Relaxed structures: PtNi2Cu2Al5

One point defect at a time was put into PtNi2Cu2Al5: Al vacancy (next to 6 Al, 1 Cu and 4 Ni); Al-on-Cu antisite (next to 7 Al, 3 Cu and 1 Pt); Ni interstitial. The perfect cell has 30 atoms. Its lattice was held, and the atoms relaxed.

A neutral Al vacancy (next to 6 Al, 1 Cu and 4 Ni) in PtNi2Cu2Al5 (P3m1), 30-atom cell, relaxed in LDA (VASP):
{"group": "P31m", "cell": {"a": 6.881, "c": 10.049}, "sites": [["Al", "2b", "1/3", "2/3", 0.67], ["Al", "3c", 0, 0.2863, 0.7919], ["Al", "3c", 0, 0.3358, 0.3152], ["Al", "3c", 0, 0.6705, 0.0827], ["Al", "3c", 0, 0.6767, 0.511], ["Cu", "1a", 0, 0, 0.9343], ["Cu", "2b", "1/3", "2/3", 0.9156], ["Cu", "3c", 0, 0.3372, 0.0309], ["Ni", "1a", 0, 0, 0.4395], ["Ni", "2b", "1/3", "2/3", 0.4317], ["Ni", "3c", 0, 0.3439, 0.5606], ["Pt", "1a", 0, 0, 0.1904], ["Pt", "2b", "1/3", "2/3", 0.1794]]}

A neutral Al-on-Cu antisite (next to 7 Al, 3 Cu and 1 Pt) in PtNi2Cu2Al5 (P3m1), 30-atom cell, relaxed in LDA (VASP):
{"group": "P31m", "cell": {"a": 6.881, "c": 10.049}, "sites": [["Al", "1a", 0, 0, 0.6616], ["Al", "1a", 0, 0, 0.9273], ["Al", "2b", "1/3", "2/3", 0.6616], ["Al", "3c", 0, 0.3337, 0.316], ["Al", "3c", 0, 0.3497, 0.7999], ["Al", "3c", 0, 0.6611, 0.0955], ["Al", "3c", 0, 0.6664, 0.4959], ["Cu", "2b", "1/3", "2/3", 0.9179], ["Cu", "3c", 0, 0.33, 0.0329], ["Ni", "1a", 0, 0, 0.4304], ["Ni", "2b", "1/3", "2/3", 0.4308], ["Ni", "3c", 0, 0.3327, 0.5654], ["Pt", "1a", 0, 0, 0.1807], ["Pt", "2b", "1/3", "2/3", 0.1811]]}

A neutral Ni interstitial in PtNi2Cu2Al5 (P3m1), 30-atom cell, relaxed in LDA (VASP):
{"group": "P31m", "cell": {"a": 6.881, "c": 10.049}, "sites": [["Al", "1a", 0, 0, 0.0208], ["Al", "1a", 0, 0, 0.4896], ["Al", "2b", "1/3", "2/3", 0.1193], ["Al", "2b", "1/3", "2/3", 0.5005], ["Al", "3c", 0, 0.3332, 0.6618], ["Al", "3c", 0, 0.6519, 0.8036], ["Al", "3c", 0, 0.6602, 0.3171], ["Cu", "3c", 0, 0.3315, 0.915], ["Cu", "3c", 0, 0.65, 0.0383], ["Ni", "1a", 0, 0, 0.7626], ["Ni", "3c", 0, 0.3358, 0.4288], ["Ni", "3c", 0, 0.6707, 0.5658], ["Pt", "3c", 0, 0.3013, 0.1774]]}
